Relaxed structures from a DFT study of Mo on Y's site in YOF (R-3m)

They can include metastable forms and reference structures, such as a clean host or a free molecule. Learned potentials proposed many of the starting structures, and made any amorphous part.

A periodic cell (F22MoO22Y21, charge -5, net moment 2 μB), relaxed in HSE06:
66
Lattice="7.5924 -6.5752 0 -7.5924 -2.1917 6.2998 -1.8981 -7.6711 -6.2998" pbc="T T T"
F 0.228 -8.994 -5.737
O -1.901 -7.683 -5.569
Y 3.986 -13.299 -4.556
Y -1.898 -9.635 -4.577
Y 1.929 -9.893 -4.539
Y -0.261 -6.71 -4.463
O 0.029 -10.979 -3.984
O 3.814 -10.993 -3.984
O 1.909 -7.676 -4.011
O 0.02 -13.143 -2.259
O 1.931 -9.899 -2.341
O 5.662 -9.786 -2.283
Mo -2.078 -7.759 -2.334
O -1.835 -9.863 -2.212
O -3.821 -6.539 -2.124
O 0.092 -6.542 -2.136
Y 3.834 -11 -1.758
Y -3.745 -10.856 -1.82
Y 0.007 -10.907 -1.766
Y -5.608 -7.711 -1.753
Y 1.835 -7.714 -1.767
Y 5.711 -7.63 -1.701
Y -0.058 -4.451 -1.715
F -5.527 -12.087 -0.76
F -1.915 -11.973 -0.783
F -0.04 -2.259 -0.753
F 3.657 -8.877 -0.689
F -7.504 -8.751 -0.73
F 1.869 -11.976 -0.642
F 1.979 -5.42 -0.642
F -4.026 -8.946 -0.506
F 0.229 -8.915 -0.539
F -1.916 -5.211 -0.538
F -1.844 -13.965 0.597
F 5.394 -7.763 0.56
F -5.677 -7.562 0.725
F 1.933 -7.613 0.731
F 0.066 -4.423 0.729
F 3.797 -4.344 0.699
F -3.744 -11.029 0.78
F -0.071 -11.031 0.756
F -1.912 -7.647 0.838
F -3.86 -4.404 0.816
Y -0.037 -8.738 1.723
Y -1.87 -5.481 1.746
Y -1.91 -12.068 1.809
Y -3.827 -8.754 1.768
Y 3.783 -8.761 1.779
Y -5.735 -5.496 1.789
Y 1.931 -5.446 1.774
O 1.823 -9.858 2.304
O -1.91 -9.831 2.327
O 0.045 -6.572 2.32
O 3.769 -6.562 2.322
O -1.902 -3.309 2.263
O -7.598 -6.562 2.372
O -3.814 -6.57 2.361
O -3.806 -8.781 4.045
O -0.016 -8.742 3.98
O -5.684 -5.453 4.045
O -1.841 -5.485 3.972
O -3.866 -2.25 3.985
Y 0.036 -6.566 4.601
Y -3.782 -6.545 4.579
Y -5.758 -3.26 4.607
F -1.946 -7.599 5.551
